Relaxed structures: Sc6ZnGeN8

One point defect at a time was put into Sc6ZnGeN8: Sc vacancy (site 2 of 3); Zn-on-Sc antisite (site 3 of 3). The perfect cell has 32 atoms. Its lattice was held, and the atoms relaxed.

Sc6ZnGeN8 (P-42m), relaxed in r2SCAN (VASP):
{"group": "P-42m", "cell": {"a": 4.815, "c": 9.526}, "sites": [["Ge", "1a", 0, 0, 0], ["N", "4n", 0.2319, 0.2319, 0.1118], ["N", "4n", 0.2526, 0.2526, 0.63], ["Sc", "1b", 0.5, 0.5, 0.5], ["Sc", "1d", 0.5, 0.5, 0], ["Sc", "4m", 0, 0.5, 0.2504], ["Zn", "1c", 0, 0, 0.5]]}

A neutral Zn-on-Sc antisite (site 3 of 3) in Sc6ZnGeN8 (P-42m), 32-atom cell, spin-polarized, relaxed in r2SCAN (VASP):
{"group": "I-4m2", "cell": {"a": 6.809, "c": 19.053}, "sites": [["Ge", "2a", 0, 0, 0], ["Ge", "2b", 0, 0, 0.5], ["N", "8i", 0, 0.2305, 0.0572], ["N", "8i", 0, 0.2329, 0.5558], ["N", "8i", 0, 0.2521, 0.3148], ["N", "8i", 0, 0.2541, 0.8126], ["Sc", "2c", 0, 0.5, 0.25], ["Sc", "4f", 0, 0.5, 0.0013], ["Sc", "16j", 0.2476, 0.2513, 0.6264], ["Zn", "2d", 0, 0.5, 0.75], ["Zn", "4e", 0, 0, 0.2506]]}

A neutral Zn-on-Sc antisite (site 3 of 3) in Sc6ZnGeN8 (P-42m), 32-atom cell, spin-polarized, relaxed in PBEsol (GPAW):
{"group": "I-4m2", "cell": {"a": 6.769, "c": 18.882}, "sites": [["Ge", "2a", 0, 0, 0], ["Ge", "2b", 0, 0, 0.5], ["N", "8i", 0, 0.2325, 0.0579], ["N", "8i", 0, 0.2351, 0.5564], ["N", "8i", 0, 0.2519, 0.3146], ["N", "8i", 0, 0.2536, 0.8122], ["Sc", "2c", 0, 0.5, 0.25], ["Sc", "4f", 0, 0.5, 0.0014], ["Sc", "16j", 0.2476, 0.2515, 0.6268], ["Zn", "2d", 0, 0.5, 0.75], ["Zn", "4e", 0, 0, 0.2505]]}
